ZrTa5C6 (Cmmm)

The starting structure is that of TaC (Fm-3m), with 1/6 of the Ta replaced by Zr in one ordered arrangement.

Method
r2SCAN: meta-GGA DFT (VASP), gave the structure
PET-MAD-S 1.6: machine-learned potential, relaxed for itself

Computing times, on virtual CPUs of a shared Intel Xeon server
Method | k-points | One run
r2SCAN (VASP) | 7×7×7 | not given
r2SCAN (GPAW) | 7×7×7 | 6.5 min on 8 CPUs
mTASK (VASP) | 7×7×7 | not given
PET-MAD-S 1.6 | n/a | under 1 s on 1 CPU
One run is the wall time to compute the 12-atom cell from scratch, at fixed geometry with those k-points, plus any analysis of its bands, orbitals and charges, which differs between methods.

The formation energy's elemental references include diamond-cubic C. The density of states is a broadened average over interpolated bands, and can be 20% or more from the value at the Fermi level itself.

Properties
Method | Formation energy (eV/atom) | Volume per atom (Å³) | Bulk modulus (GPa) | Density of states within 0.4 eV of E_F (states/eV per atom)
r2SCAN | −0.780 | 11.42 | n/a | 0.29
PET-MAD-S 1.6 | −0.780 | 11.40 | 247 | n/a

It has no band gap in r2SCAN, and the states at the Fermi level are mainly Ta d.

Stability
At 0 K, PET-MAD-S 1.6 finds no imaginary vibration in a supercell of 24 atoms.

Structure
The crystal is orthorhombic (Cmmm). Its primitive cell in POSCAR format:
ZrTa5C6
1.0
2.2533 -6.745 0
2.2533 6.745 0
0 0 4.5071
C Zr Ta
6 1 5
Direct
0.6696 0.3304 0.5
0.1671 0.8329 0
0 0 0.5
0.5 0.5 0
0.3304 0.6696 0.5
0.8329 0.1671 0
0.5 0.5 0.5
0.3329 0.6671 0
0.8334 0.1666 0.5
0.6671 0.3329 0
0.1666 0.8334 0.5
0 0 0